Rh3Co2Ru7 (P-62m)

This crystal was derived from RhCo3 (P-6m2; itself made from Co by substitution) by replacing 77.8% of the Co by Ru in an ordered pattern.

How was it computed?
PBEsol: plane-wave DFT (VASP), gave the structure
SevenNet-0: machine-learned potential, relaxed for itself

Computing times, on virtual CPUs of a shared server
Method | k-points | One run
PBEsol (VASP) | 9×9×4 | 2.5 min on 8 CPUs
SevenNet-0 | n/a | under 1 s on 1 CPU
One run is the wall time to compute the 12-atom cell from scratch, at fixed geometry with those k-points, plus any analysis of its bands, orbitals and charges, which differs between methods.

The density of states is a broadened average over interpolated bands, and can be 20% or more from the value at the Fermi level itself. The spins were started parallel, and another order may lie lower.

Where are the atoms?
The crystal is hexagonal, P-62m (No. 189), with a = 4.607 Å, c = 8.398 Å. Its sites are Ru 6i (0, 0.6604, 0.259), 1b (0, 0, 1/2); Co 2d (1/3, 2/3, 1/2); Rh 1a (0, 0, 0), 2c (1/3, 2/3, 0).

What is known of its stability?
At 0 K, SevenNet-0 finds it unstable, with imaginary vibration in a supercell of 48 atoms (down to 58i cm⁻¹). In PBEsol it is unstable against its elements.

What does the calculation predict?
Property | Method and value
Formation energy (eV/atom) | PBEsol gives 0.059, SevenNet-0 gives 0.109
Spin moment per atom (μB) | PBEsol gives 0.08
Volume per atom (Å³) | PBEsol gives 12.86, SevenNet-0 gives 13.63
Bulk modulus (GPa) | SevenNet-0 gives 219
Density of states within 0.4 eV of E_F (states/eV per atom) | PBEsol gives 1.10

It has no band gap in PBEsol, and the states at the Fermi level are mainly Ru d, Co d and Rh d.